Relaxed structures: ScBiAl2O6

In ScBiAl2O6, a fraction x of the Al atoms was replaced by Ga. Every composition used one cell of 10 atoms with 2 of these sites, and the atoms and the lattice relaxed.

ScBiAl2O6 (R3), relaxed in WC (SIESTA):
{"group": "R3", "cell": {"a": 5.243, "c": 13.163}, "sites": [["Al", "3a", 0, 0, 0.2816], ["Al", "3a", 0, 0, 0.778], ["Bi", "3a", 0, 0, 0.5171], ["O", "9b", 0.0055, 0.3985, 0.0368], ["O", "9b", 0.0147, 0.5658, 0.541], ["Sc", "3a", 0, 0, 0.9969]]}

ScBiAlGaO6 (R3), relaxed in PBEsol (VASP):
{"group": "R3", "cell": {"a": 5.299, "c": 13.391}, "sites": [["Al", "3a", 0, 0, 0.2223], ["Bi", "3a", 0, 0, 0.4911], ["Ga", "3a", 0, 0, 0.7212], ["O", "9b", 0.0535, 0.3362, 0.2923], ["O", "9b", 0.1082, 0.7505, 0.7918], ["Sc", "3a", 0, 0, 0.0063]]}

ScBiAlGaO6 (R3), relaxed in WC (SIESTA):
{"group": "R3", "cell": {"a": 5.325, "c": 13.394}, "sites": [["Al", "3a", 0, 0, 0.2228], ["Bi", "3a", 0, 0, 0.4883], ["Ga", "3a", 0, 0, 0.7208], ["O", "9b", 0.0516, 0.3345, 0.2933], ["O", "9b", 0.1105, 0.7516, 0.7919], ["Sc", "3a", 0, 0, 0.0054]]}

ScBiGa2O6 (R3), relaxed in PBEsol (VASP):
{"group": "R3", "cell": {"a": 5.355, "c": 13.704}, "sites": [["Bi", "3a", 0, 0, 0.4952], ["Ga", "3a", 0, 0, 0.2259], ["Ga", "3a", 0, 0, 0.722], ["O", "9b", 0.0497, 0.3475, 0.2915], ["O", "9b", 0.0996, 0.7446, 0.7884], ["Sc", "3a", 0, 0, 0.0103]]}

ScBiGa2O6 (R3), relaxed in WC (SIESTA):
{"group": "R3", "cell": {"a": 5.385, "c": 13.751}, "sites": [["Bi", "3a", 0, 0, 0.5063], ["Ga", "3a", 0, 0, 0.2781], ["Ga", "3a", 0, 0, 0.7733], ["O", "9b", 0.014, 0.3812, 0.0412], ["O", "9b", 0.0235, 0.5886, 0.5452], ["Sc", "3a", 0, 0, 0.9902]]}
